Relaxed structures: Cs2AgLaCl6

In Cs2AgLaCl6, every Cs atom was replaced by K or Rb. Each began in the structure of Cs2AgLaCl6, and the atoms and the lattice relaxed within its symmetry.

Cs2AgLaCl6 (Fm-3m), relaxed in PBEsol (VASP):
{"group": "Fm-3m", "cell": {"a": 10.817}, "sites": [["Ag", "4b", 0, 0, 0.5], ["Cl", "24e", 0, 0, 0.253], ["Cs", "8c", 0.25, 0.25, 0.25], ["La", "4a", 0, 0, 0]]}

Cs2AgLaCl6 (Fm-3m), relaxed in WC (Quantum ESPRESSO):
{"group": "Fm-3m", "cell": {"a": 10.842}, "sites": [["Ag", "4b", 0, 0, 0.5], ["Cl", "24e", 0, 0, 0.2529], ["Cs", "8c", 0.25, 0.25, 0.25], ["La", "4a", 0, 0, 0]]}

Cs2AgLaCl6 (Fm-3m), relaxed in r2SCAN (VASP):
{"group": "Fm-3m", "cell": {"a": 10.967}, "sites": [["Ag", "4b", 0, 0, 0.5], ["Cl", "24e", 0, 0, 0.252], ["Cs", "8c", 0.25, 0.25, 0.25], ["La", "4a", 0, 0, 0]]}

Cs2AgLaCl6 (Fm-3m), relaxed in LDA (CP2K):
{"group": "Fm-3m", "cell": {"a": 10.669}, "sites": [["Ag", "4b", 0, 0, 0.5], ["Cl", "24e", 0, 0, 0.2545], ["Cs", "8c", 0.25, 0.25, 0.25], ["La", "4a", 0, 0, 0]]}

K2AgLaCl6 (Fm-3m), unstable to distortion according to a learned potential, relaxed in PBEsol (VASP):
{"group": "Fm-3m", "cell": {"a": 10.742}, "sites": [["Ag", "4b", 0, 0, 0.5], ["Cl", "24e", 0, 0, 0.2537], ["K", "8c", 0.25, 0.25, 0.25], ["La", "4a", 0, 0, 0]]}

K2AgLaCl6 (Fm-3m), unstable to distortion according to a learned potential, relaxed in WC (Quantum ESPRESSO):
{"group": "Fm-3m", "cell": {"a": 10.778}, "sites": [["Ag", "4b", 0, 0, 0.5], ["Cl", "24e", 0, 0, 0.2536], ["K", "8c", 0.25, 0.25, 0.25], ["La", "4a", 0, 0, 0]]}

K2AgLaCl6 (Fm-3m), unstable to distortion according to a learned potential, relaxed in r2SCAN (VASP):
{"group": "Fm-3m", "cell": {"a": 10.869}, "sites": [["Ag", "4b", 0, 0, 0.5], ["Cl", "24e", 0, 0, 0.253], ["K", "8c", 0.25, 0.25, 0.25], ["La", "4a", 0, 0, 0]]}

K2AgLaCl6 (Fm-3m), unstable to distortion according to a learned potential, relaxed in LDA (CP2K):
{"group": "Fm-3m", "cell": {"a": 10.605}, "sites": [["Ag", "4b", 0, 0, 0.5], ["Cl", "24e", 0, 0, 0.2551], ["K", "8c", 0.25, 0.25, 0.25], ["La", "4a", 0, 0, 0]]}

Rb2AgLaCl6 (Fm-3m), unstable to distortion according to a learned potential, relaxed in PBEsol (VASP):
{"group": "Fm-3m", "cell": {"a": 10.767}, "sites": [["Ag", "4b", 0, 0, 0.5], ["Cl", "24e", 0, 0, 0.2535], ["La", "4a", 0, 0, 0], ["Rb", "8c", 0.25, 0.25, 0.25]]}

Rb2AgLaCl6 (Fm-3m), unstable to distortion according to a learned potential, relaxed in WC (Quantum ESPRESSO):
{"group": "Fm-3m", "cell": {"a": 10.804}, "sites": [["Ag", "4b", 0, 0, 0.5], ["Cl", "24e", 0, 0, 0.2533], ["La", "4a", 0, 0, 0], ["Rb", "8c", 0.25, 0.25, 0.25]]}

Rb2AgLaCl6 (Fm-3m), unstable to distortion according to a learned potential, relaxed in LDA (CP2K):
{"group": "Fm-3m", "cell": {"a": 10.626}, "sites": [["Ag", "4b", 0, 0, 0.5], ["Cl", "24e", 0, 0, 0.2549], ["La", "4a", 0, 0, 0], ["Rb", "8c", 0.25, 0.25, 0.25]]}

Rb2AgLaCl6 (Fm-3m), held on the lattice of Cs2AgLaCl6, relaxed in PBEsol (VASP):
{"group": "Fm-3m", "cell": {"a": 10.817}, "sites": [["Ag", "4b", 0, 0, 0.5], ["Cl", "24e", 0, 0, 0.2531], ["La", "4a", 0, 0, 0], ["Rb", "8c", 0.25, 0.25, 0.25]]}

Rb2AgLaCl6 (Fm-3m), held on the lattice of Cs2AgLaCl6, relaxed in WC (Quantum ESPRESSO):
{"group": "Fm-3m", "cell": {"a": 10.843}, "sites": [["Ag", "4b", 0, 0, 0.5], ["Cl", "24e", 0, 0, 0.253], ["La", "4a", 0, 0, 0], ["Rb", "8c", 0.25, 0.25, 0.25]]}

Rb2AgLaCl6 (Fm-3m), held on the lattice of Cs2AgLaCl6, relaxed in r2SCAN (VASP):
{"group": "Fm-3m", "cell": {"a": 10.968}, "sites": [["Ag", "4b", 0, 0, 0.5], ["Cl", "24e", 0, 0, 0.2521], ["La", "4a", 0, 0, 0], ["Rb", "8c", 0.25, 0.25, 0.25]]}

Rb2AgLaCl6 (Fm-3m), held on the lattice of Cs2AgLaCl6, relaxed in LDA (CP2K):
{"group": "Fm-3m", "cell": {"a": 10.67}, "sites": [["Ag", "4b", 0, 0, 0.5], ["Cl", "24e", 0, 0, 0.2546], ["La", "4a", 0, 0, 0], ["Rb", "8c", 0.25, 0.25, 0.25]]}
